Relaxed structures: Nb3W

Films of Nb3W with (110) faces were cut to different thicknesses. Each has the bulk's composition, and bare surfaces. The in-plane lattice was held at the bulk's, and all atoms relaxed.

The (110) surface of Nb3W (Fm-3m), 4.6 Å film, relaxed in PBE (GPAW):
8
Lattice="4.6192 0 0 0 6.5326 0 0 0 15.3123" pbc="T T F"
Nb 2.31 0 6.504
Nb 0 1.704 6.545
Nb 0 4.829 6.545
W 2.31 3.266 6.766
W 0 0 8.546
Nb 2.31 1.563 8.768
Nb 0 3.266 8.809
Nb 2.31 4.97 8.768

The (110) surface of Nb3W (Fm-3m), 6.9 Å film, relaxed in PBE (GPAW):
12
Lattice="4.6192 0 0 0 6.5326 0 0 0 17.6245" pbc="T T F"
Nb 2.31 0 6.505
Nb 0 1.65 6.535
Nb 0 4.882 6.535
W 2.31 3.266 6.621
W 0 0 8.812
Nb 2.31 1.629 8.812
Nb 0 3.266 8.812
Nb 2.31 4.903 8.812
W 2.31 3.266 11.003
Nb 2.31 0 11.119
Nb 0 1.65 11.09
Nb 0 4.882 11.09

The (110) surface of Nb3W (Fm-3m), 9.2 Å film, relaxed in PBE (GPAW):
16
Lattice="4.6192 0 0 0 6.5326 0 0 0 19.9368" pbc="T T F"
Nb 2.31 0 6.534
Nb 0 1.654 6.564
Nb 0 4.879 6.564
W 2.31 3.266 6.684
W 0 0 8.764
Nb 2.31 1.629 8.808
Nb 0 3.266 8.814
Nb 2.31 4.903 8.808
Nb 2.31 0 11.122
Nb 0 1.637 11.128
Nb 0 4.896 11.128
W 2.31 3.266 11.172
W 0 0 13.253
Nb 2.31 1.613 13.373
Nb 0 3.266 13.403
Nb 2.31 4.92 13.373
